IrNiGeSi (Pm)

This crystal was built from PtNiGeSi (Pm; itself made from NiGe by substitution) by replacing Pt by Ir.

We optimised the atoms and lattice with plane-wave PBEsol in Quantum ESPRESSO, keeping the symmetry. For comparison we relaxed it with the machine-learned potential PET-OMat-S.

Computing times, on virtual CPUs of a shared server
Method | k-points | One run
PBEsol (Quantum ESPRESSO) | 6×10×6 | 3.2 min on 8 CPUs
r2SCAN+rVV10 (VASP) | 6×10×6 | not given
PET-OMat-S | n/a | under 1 s on 1 CPU
One run is the wall time to compute the 8-atom cell from scratch, at fixed geometry with those k-points, plus any analysis of its bands, orbitals and charges, which differs between methods.

The density of states is a broadened average over interpolated bands, and can be 20% or more from the value at the Fermi level itself. The properties listed below are for a state with no moment on Ni.

{"space_group": "Pm (No. 6)", "abc_angstrom": [5.277, 3.508, 5.945], "angles": [90, 90.9, 90], "sites": [["Si", "1a", 0.6901, 0, 0.9113], ["Si", "1a", 0.1846, 0, 0.5842], ["Ni", "1a", 0.5013, 0, 0.3105], ["Ni", "1b", 0.9954, 0.5, 0.7998], ["Ge", "1b", 0.3208, 0.5, 0.0872], ["Ge", "1b", 0.8124, 0.5, 0.4163], ["Ir", "1b", 0.4921, 0.5, 0.6987], ["Ir", "1a", 0.0034, 0, 0.192]]}

Property | Method and value
Formation energy (eV/atom) | PBEsol gives −0.513, PET-OMat-S gives −0.442
Volume per atom (Å³) | PBEsol gives 13.75, PET-OMat-S gives 14.29
Bulk modulus (GPa) | PET-OMat-S gives 165
Density of states at E_F (states/eV per atom) | PBEsol gives 0.18

It has no band gap in PBEsol.

At 0 K, PET-OMat-S finds it unstable, with imaginary vibration in a supercell of 64 atoms (down to 33i cm⁻¹).